Relaxed structures: LaAlO3

The crystal structure of LaAlO3 at 9 GPa was changed from Pm-3m to I4/mcm, Imma or R-3c. The composition was held, and the atoms and the lattice relaxed at 9 GPa within each structure's symmetry.

LaAlO3 (I4/mcm), at 9 GPa, relaxed in LDA (VASP):
{"group": "I4/mcm", "cell": {"a": 5.224, "c": 7.426}, "sites": [["Al", "4c", 0, 0, 0], ["La", "4b", 0, 0.5, 0.25], ["O", "4a", 0, 0, 0.25], ["O", "8h", 0.2277, 0.2723, 0]]}

LaAlO3 (Imma), at 9 GPa, relaxed in LDA (VASP):
{"group": "Imma", "cell": {"a": 5.23, "b": 7.388, "c": 5.245}, "sites": [["Al", "4b", 0, 0, 0.5], ["La", "4e", 0, 0.25, 0.9996], ["O", "4e", 0, 0.25, 0.469], ["O", "8g", 0.25, 0.0157, 0.75]]}

LaAlO3 (R-3c), at 9 GPa, relaxed in LDA (VASP):
{"group": "R-3c", "cell": {"a": 5.238, "c": 12.792}, "sites": [["Al", "6b", 0, 0, 0], ["La", "6a", 0, 0, 0.25], ["O", "18e", 0, 0.475, 0.25]]}
